Relaxed structures: SiTe2

Biaxial strain was applied to SiTe2 in the (001) plane. Positive strain is tensile. The atoms and the rest of the lattice relaxed, so that the only stress is the imposed one.

SiTe2 (Ibam), relaxed in vdW-DF3-opt1 (Quantum ESPRESSO):
{"group": "Ibam", "cell": {"a": 6.663, "b": 9.247, "c": 6.398}, "sites": [["Si", "4a", 0, 0, 0.25], ["Te", "8j", 0.2282, 0.1381, 0]]}

SiTe2 (Ibam), relaxed in HSE06+D3(BJ) (our DFT code):
{"group": "Ibam", "cell": {"a": 6.487, "b": 9.108, "c": 6.31}, "sites": [["Si", "4a", 0, 0, 0.25], ["Te", "8j", 0.231, 0.1365, 0]]}

SiTe2 (Ibam), relaxed in vdW-DF-cx (SIESTA):
{"group": "Ibam", "cell": {"a": 6.536, "b": 9.215, "c": 6.397}, "sites": [["Si", "4a", 0, 0, 0.25], ["Te", "8j", 0.2368, 0.138, 0]]}

SiTe2 (Ibam), -1.5% biaxial strain in the (001) plane, relaxed in r2SCAN+D3(BJ) (our DFT code):
{"group": "Ibam", "cell": {"a": 6.672, "b": 9.411, "c": 6.441}, "sites": [["Si", "4a", 0, 0, 0.25], ["Te", "8j", 0.2226, 0.1326, 0]]}

SiTe2 (Ibam), -1.5% biaxial strain in the (001) plane, relaxed in rVV10 (our DFT code):
{"group": "Ibam", "cell": {"a": 6.576, "b": 9.423, "c": 6.509}, "sites": [["Si", "4a", 0, 0, 0.25], ["Te", "8j", 0.2318, 0.1349, 0.5]]}

SiTe2 (Ibam), -1.5% biaxial strain in the (001) plane, relaxed in LDA (GPAW):
{"group": "Ibam", "cell": {"a": 6.526, "b": 8.783, "c": 6.291}, "sites": [["Si", "4a", 0, 0, 0.25], ["Te", "8j", 0.2318, 0.1433, 0.5]]}

SiTe2 (Ibam), -1.5% biaxial strain in the (001) plane, relaxed in vdW-DF3-opt1 (Quantum ESPRESSO):
{"group": "Ibam", "cell": {"a": 6.564, "b": 9.106, "c": 6.406}, "sites": [["Si", "4a", 0, 0, 0.25], ["Te", "8j", 0.2326, 0.139, 0.5]]}

SiTe2 (Ibam), -1.5% biaxial strain in the (001) plane, relaxed in HSE06+D3(BJ) (our DFT code):
{"group": "Ibam", "cell": {"a": 6.389, "b": 8.972, "c": 6.315}, "sites": [["Si", "4a", 0, 0, 0.25], ["Te", "8j", 0.2353, 0.1374, 0.5]]}

SiTe2 (Ibam), -1.5% biaxial strain in the (001) plane, relaxed in vdW-DF-cx (SIESTA):
{"group": "Ibam", "cell": {"a": 6.436, "b": 9.078, "c": 6.405}, "sites": [["Si", "4a", 0, 0, 0.25], ["Te", "8j", 0.2418, 0.139, 0.5]]}

SiTe2 (Ibam), -0.75% biaxial strain in the (001) plane, relaxed in r2SCAN+D3(BJ) (our DFT code):
{"group": "Ibam", "cell": {"a": 6.723, "b": 9.483, "c": 6.438}, "sites": [["Si", "4a", 0, 0, 0.25], ["Te", "8j", 0.2205, 0.1322, 0]]}

SiTe2 (Ibam), -0.75% biaxial strain in the (001) plane, relaxed in rVV10 (our DFT code):
{"group": "Ibam", "cell": {"a": 6.626, "b": 9.495, "c": 6.502}, "sites": [["Si", "4a", 0, 0, 0.25], ["Te", "8j", 0.2296, 0.1346, 0.5]]}

SiTe2 (Ibam), -0.75% biaxial strain in the (001) plane, relaxed in LDA (GPAW):
{"group": "Ibam", "cell": {"a": 6.576, "b": 8.849, "c": 6.286}, "sites": [["Si", "4a", 0, 0, 0.25], ["Te", "8j", 0.2295, 0.1428, 0.5]]}

SiTe2 (Ibam), -0.75% biaxial strain in the (001) plane, relaxed in vdW-DF3-opt1 (Quantum ESPRESSO):
{"group": "Ibam", "cell": {"a": 6.614, "b": 9.175, "c": 6.402}, "sites": [["Si", "4a", 0, 0, 0.25], ["Te", "8j", 0.2305, 0.1385, 0.5]]}

SiTe2 (Ibam), -0.75% biaxial strain in the (001) plane, relaxed in HSE06+D3(BJ) (our DFT code):
{"group": "Ibam", "cell": {"a": 6.437, "b": 9.04, "c": 6.314}, "sites": [["Si", "4a", 0, 0, 0.25], ["Te", "8j", 0.2331, 0.137, 0]]}

SiTe2 (Ibam), -0.75% biaxial strain in the (001) plane, relaxed in vdW-DF-cx (SIESTA):
{"group": "Ibam", "cell": {"a": 6.485, "b": 9.147, "c": 6.406}, "sites": [["Si", "4a", 0, 0, 0.25], ["Te", "8j", 0.239, 0.1386, 0]]}

SiTe2 (Ibam), +0.75% biaxial strain in the (001) plane, relaxed in r2SCAN+D3(BJ) (our DFT code):
{"group": "Ibam", "cell": {"a": 6.825, "b": 9.626, "c": 6.434}, "sites": [["Si", "4a", 0, 0, 0.25], ["Te", "8j", 0.2162, 0.1313, 0]]}

SiTe2 (Ibam), +0.75% biaxial strain in the (001) plane, relaxed in rVV10 (our DFT code):
{"group": "Ibam", "cell": {"a": 6.726, "b": 9.639, "c": 6.494}, "sites": [["Si", "4a", 0, 0, 0.25], ["Te", "8j", 0.2251, 0.1337, 0]]}

SiTe2 (Ibam), +0.75% biaxial strain in the (001) plane, relaxed in LDA (GPAW):
{"group": "Ibam", "cell": {"a": 6.675, "b": 8.983, "c": 6.282}, "sites": [["Si", "4a", 0, 0, 0.25], ["Te", "8j", 0.2248, 0.1418, 0.5]]}

SiTe2 (Ibam), +0.75% biaxial strain in the (001) plane, relaxed in vdW-DF3-opt1 (Quantum ESPRESSO):
{"group": "Ibam", "cell": {"a": 6.714, "b": 9.314, "c": 6.396}, "sites": [["Si", "4a", 0, 0, 0.25], ["Te", "8j", 0.2258, 0.1376, 0]]}

SiTe2 (Ibam), +0.75% biaxial strain in the (001) plane, relaxed in HSE06+D3(BJ) (our DFT code):
{"group": "Ibam", "cell": {"a": 6.534, "b": 9.177, "c": 6.309}, "sites": [["Si", "4a", 0, 0, 0.25], ["Te", "8j", 0.2287, 0.1361, 0]]}

SiTe2 (Ibam), +0.75% biaxial strain in the (001) plane, relaxed in vdW-DF-cx (SIESTA):
{"group": "Ibam", "cell": {"a": 6.583, "b": 9.286, "c": 6.389}, "sites": [["Si", "4a", 0, 0, 0.25], ["Te", "8j", 0.2342, 0.138, 0]]}

SiTe2 (Ibam), +1.5% biaxial strain in the (001) plane, relaxed in r2SCAN+D3(BJ) (our DFT code):
{"group": "Ibam", "cell": {"a": 6.875, "b": 9.698, "c": 6.432}, "sites": [["Si", "4a", 0, 0, 0.25], ["Te", "8j", 0.2141, 0.1309, 0]]}

SiTe2 (Ibam), +1.5% biaxial strain in the (001) plane, relaxed in rVV10 (our DFT code):
{"group": "Ibam", "cell": {"a": 6.776, "b": 9.71, "c": 6.489}, "sites": [["Si", "4a", 0, 0, 0.25], ["Te", "8j", 0.223, 0.1332, 0]]}

SiTe2 (Ibam), +1.5% biaxial strain in the (001) plane, relaxed in LDA (GPAW):
{"group": "Ibam", "cell": {"a": 6.725, "b": 9.05, "c": 6.28}, "sites": [["Si", "4a", 0, 0, 0.25], ["Te", "8j", 0.2224, 0.1414, 0.5]]}

SiTe2 (Ibam), +1.5% biaxial strain in the (001) plane, relaxed in vdW-DF3-opt1 (Quantum ESPRESSO):
{"group": "Ibam", "cell": {"a": 6.763, "b": 9.383, "c": 6.396}, "sites": [["Si", "4a", 0, 0, 0.25], ["Te", "8j", 0.2234, 0.1371, 0]]}

SiTe2 (Ibam), +1.5% biaxial strain in the (001) plane, relaxed in HSE06+D3(BJ) (our DFT code):
{"group": "Ibam", "cell": {"a": 6.583, "b": 9.245, "c": 6.31}, "sites": [["Si", "4a", 0, 0, 0.25], ["Te", "8j", 0.2267, 0.1354, 0]]}

SiTe2 (Ibam), +1.5% biaxial strain in the (001) plane, relaxed in vdW-DF-cx (SIESTA):
{"group": "Ibam", "cell": {"a": 6.632, "b": 9.355, "c": 6.39}, "sites": [["Si", "4a", 0, 0, 0.25], ["Te", "8j", 0.2318, 0.1375, 0]]}

SiTe2 (Ibam), +1.5% biaxial strain in the (001) plane, other dimensions held, relaxed in r2SCAN+D3(BJ) (our DFT code):
{"group": "Ibam", "cell": {"a": 6.875, "b": 9.698, "c": 6.435}, "sites": [["Si", "4a", 0, 0, 0.25], ["Te", "8j", 0.2141, 0.1308, 0]]}

SiTe2 (Ibam), +1.5% biaxial strain in the (001) plane, other dimensions held, relaxed in rVV10 (our DFT code):
{"group": "Ibam", "cell": {"a": 6.776, "b": 9.71, "c": 6.497}, "sites": [["Si", "4a", 0, 0, 0.25], ["Te", "8j", 0.2229, 0.1331, 0]]}

SiTe2 (Ibam), +1.5% biaxial strain in the (001) plane, other dimensions held, relaxed in LDA (GPAW):
{"group": "Ibam", "cell": {"a": 6.725, "b": 9.05, "c": 6.284}, "sites": [["Si", "4a", 0, 0, 0.25], ["Te", "8j", 0.2223, 0.1413, 0.5]]}

SiTe2 (Ibam), +1.5% biaxial strain in the (001) plane, other dimensions held, relaxed in vdW-DF3-opt1 (Quantum ESPRESSO):
{"group": "Ibam", "cell": {"a": 6.763, "b": 9.383, "c": 6.398}, "sites": [["Si", "4a", 0, 0, 0.25], ["Te", "8j", 0.2234, 0.137, 0]]}

SiTe2 (Ibam), +1.5% biaxial strain in the (001) plane, other dimensions held, relaxed in HSE06+D3(BJ) (our DFT code):
{"group": "Ibam", "cell": {"a": 6.583, "b": 9.245, "c": 6.31}, "sites": [["Si", "4a", 0, 0, 0.25], ["Te", "8j", 0.2267, 0.1354, 0]]}

SiTe2 (Ibam), +1.5% biaxial strain in the (001) plane, other dimensions held, relaxed in vdW-DF-cx (SIESTA):
{"group": "Ibam", "cell": {"a": 6.632, "b": 9.355, "c": 6.397}, "sites": [["Si", "4a", 0, 0, 0.25], ["Te", "8j", 0.2318, 0.1373, 0]]}
